Orthorhombic SrCoSiO4 from first principles

The starting structure is that of CaMnSiO4 (Pnma), with Mn replaced by Co, and Ca replaced by Sr.

VASP relaxed the atoms and the lattice in PBE+U, with PBE PAW potentials (O, Si, Co, Sr_sv), a 520 eV cutoff, Gaussian smearing of 0.05 eV, U = 3.32 eV on Co d and 2×4×5 k-points along the computed cell's own vectors. r2SCAN was run once at that geometry, with no U, from the same starting spins. The spins are collinear and spin–orbit coupling is left out, so no moment has an orbital part. An atom's moment is the part within a sphere round it, so the atoms' moments needn't add up to the cell's. In a test, such moments on V to Ni lay typically 0.2 to 0.4 μB from measured ordered moments. In a test, a search of spin orders like the one below ended with antiparallel spins for three in four known antiferromagnets, and with parallel ones for seven in eight ferromagnets.

Computing times, on virtual CPUs of a shared server
Method | k-points | Work | Runs | Total CPU time
PBE+U (VASP) | 2×4×5 | 1 cell of 28 atoms, relaxed | 6 | 20 h
r2SCAN (VASP) | 2×4×5 | 1 cell of 28 atoms, fixed geometry | 1 | 1.9 h
A total includes any relaxation, mostly from another method's geometry, and further runs for band edges, spin states, other properties or references, whose cells and meshes can differ.

The PBE+U formation energy is against the pure elements, each relaxed by the same method but with no U on Co. It includes the fitted corrections of Wang et al. (2021) that the Materials Project uses: −0.687 eV for each O and −1.638 eV for each Co. In a test on known compounds, such values lay typically 0.05 eV per atom from measured enthalpies, and over 0.18 in one case of ten. It doesn't show whether the crystal is stable against other compounds.

The crystal is orthorhombic (Pnma). Its 28-atom cell in JSON:
{"lattice_angstrom": [[11.6404, 0.0, 0.0], [0.0, 6.7654, 0.0], [0.0, 0.0, 4.8755]], "species": ["O", "O", "O", "O", "O", "O", "O", "O", "O", "O", "O", "O", "O", "O", "O", "O", "Si", "Si", "Si", "Si", "Co", "Co", "Co", "Co", "Sr", "Sr", "Sr", "Sr"], "fractional": [[0.1396, 0.5545, 0.7287], [0.8604, 0.4455, 0.2713], [0.3604, 0.4455, 0.2287], [0.8604, 0.0545, 0.2713], [0.6397, 0.5545, 0.7713], [0.1396, 0.9455, 0.7287], [0.6397, 0.9455, 0.7713], [0.3604, 0.0545, 0.2287], [0.446, 0.75, 0.7404], [0.554, 0.25, 0.2596], [0.054, 0.25, 0.2404], [0.946, 0.75, 0.7596], [0.0678, 0.75, 0.2633], [0.9322, 0.25, 0.7367], [0.4322, 0.25, 0.7633], [0.5678, 0.75, 0.2367], [0.073, 0.75, 0.5998], [0.927, 0.25, 0.4002], [0.427, 0.25, 0.0998], [0.573, 0.75, 0.9002], [0.5, 0.5, 0.5], [0.0, 0.5, 0.0], [0.5, 0.0, 0.5], [0.0, 0.0, 0.0], [0.2765, 0.75, 0.0495], [0.7235, 0.25, 0.9505], [0.2235, 0.25, 0.5495], [0.7765, 0.75, 0.4505]]}

Spin moments in μB, in the same order of atoms:
PBE+U: −0.03 −0.03 0.03 0.03 0.03 0.03 −0.03 −0.03 0.00 0.00 0.00 0.00 0.00 0.00 0.00 0.00 0.00 0.00 0.00 0.00 2.72 −2.72 −2.72 2.72 0.00 0.00 0.00 0.00
r2SCAN: −0.04 −0.04 0.04 0.04 0.04 0.04 −0.04 −0.04 0.00 0.00 0.00 0.00 0.00 0.00 0.00 0.00 0.00 0.00 0.00 0.00 2.69 −2.69 −2.69 2.69 0.00 0.00 0.00 0.00

Property | Method and value
Net spin moment of the 28-atom cell | PBE+U gives 0.00 μB, r2SCAN gives 0.00 μB
Formation energy | PBE+U gives −2.807 eV/atom
Volume | PBE+U gives 13.71 Å³ per atom

In PBE+U the state given has antiparallel spins that cancel, and a gap at the computed k-points. Its spins started with sizes of 4 μB on Co. The crystal was first relaxed from a start with parallel spins, and two other patterns of signs were then tried at that geometry. The lower lay 4 meV per atom of Co below the first state, so it was relaxed in its turn and is the one given. The first had parallel spins, with a net moment of 12.00 μB for this cell. So small a difference leaves the true order open. The relaxation kept the symmetry of the atoms and their starting spins. Any distortions of under 0.02 Å were then averaged out.